Relaxed structures: IrSn4

A uniaxial stress strained IrSn4 along [001]. Positive strain is tensile. The atoms and the rest of the lattice relaxed, so that the only stress is the imposed one.

IrSn4 (Ccce), -2% uniaxial strain along [001], relaxed in r2SCAN (VASP):
{"group": "Ccce", "origin": 2, "cell": {"a": 6.376, "b": 11.694, "c": 6.178}, "sites": [["Ir", "4a", 0, 0.25, 0.25], ["Sn", "16i", 0.1782, 0.1215, 0.5742]]}

IrSn4 (Ccce), -2% uniaxial strain along [001], relaxed in PBEsol (VASP):
{"group": "Ccce", "origin": 2, "cell": {"a": 6.355, "b": 11.552, "c": 6.142}, "sites": [["Ir", "4a", 0, 0.25, 0.25], ["Sn", "16i", 0.1748, 0.1218, 0.5764]]}

IrSn4 (Ccce), -1% uniaxial strain along [001], relaxed in r2SCAN (VASP):
{"group": "Ccce", "origin": 2, "cell": {"a": 6.363, "b": 11.646, "c": 6.241}, "sites": [["Ir", "4a", 0, 0.25, 0.25], ["Sn", "16i", 0.1775, 0.122, 0.5746]]}

IrSn4 (Ccce), -1% uniaxial strain along [001], relaxed in PBEsol (VASP):
{"group": "Ccce", "origin": 2, "cell": {"a": 6.344, "b": 11.506, "c": 6.204}, "sites": [["Ir", "4a", 0, 0.25, 0.25], ["Sn", "16i", 0.1742, 0.1224, 0.5766]]}

IrSn4 (Ccce), +1% uniaxial strain along [001], relaxed in r2SCAN (VASP):
{"group": "Ccce", "origin": 2, "cell": {"a": 6.337, "b": 11.578, "c": 6.367}, "sites": [["Ir", "4a", 0, 0.25, 0.25], ["Sn", "16i", 0.1764, 0.1229, 0.575]]}

IrSn4 (Ccce), +1% uniaxial strain along [001], relaxed in PBEsol (VASP):
{"group": "Ccce", "origin": 2, "cell": {"a": 6.311, "b": 11.447, "c": 6.33}, "sites": [["Ir", "4a", 0, 0.25, 0.25], ["Sn", "16i", 0.1731, 0.1231, 0.5766]]}

IrSn4 (Ccce), +2% uniaxial strain along [001], relaxed in r2SCAN (VASP):
{"group": "Ccce", "origin": 2, "cell": {"a": 6.32, "b": 11.545, "c": 6.43}, "sites": [["Ir", "4a", 0, 0.25, 0.25], ["Sn", "16i", 0.1757, 0.1233, 0.5753]]}

IrSn4 (Ccce), +2% uniaxial strain along [001], relaxed in PBEsol (VASP):
{"group": "Ccce", "origin": 2, "cell": {"a": 6.293, "b": 11.403, "c": 6.392}, "sites": [["Ir", "4a", 0, 0.25, 0.25], ["Sn", "16i", 0.1721, 0.1235, 0.5768]]}

IrSn4 (Ccce), +2% uniaxial strain along [001], other dimensions held, relaxed in r2SCAN (VASP):
{"group": "Ccce", "origin": 2, "cell": {"a": 6.351, "b": 11.607, "c": 6.43}, "sites": [["Ir", "4a", 0, 0.25, 0.25], ["Sn", "16i", 0.1767, 0.1235, 0.5748]]}

IrSn4 (Ccce), +2% uniaxial strain along [001], other dimensions held, relaxed in PBEsol (VASP):
{"group": "Ccce", "origin": 2, "cell": {"a": 6.326, "b": 11.479, "c": 6.392}, "sites": [["Ir", "4a", 0, 0.25, 0.25], ["Sn", "16i", 0.1733, 0.1237, 0.5763]]}
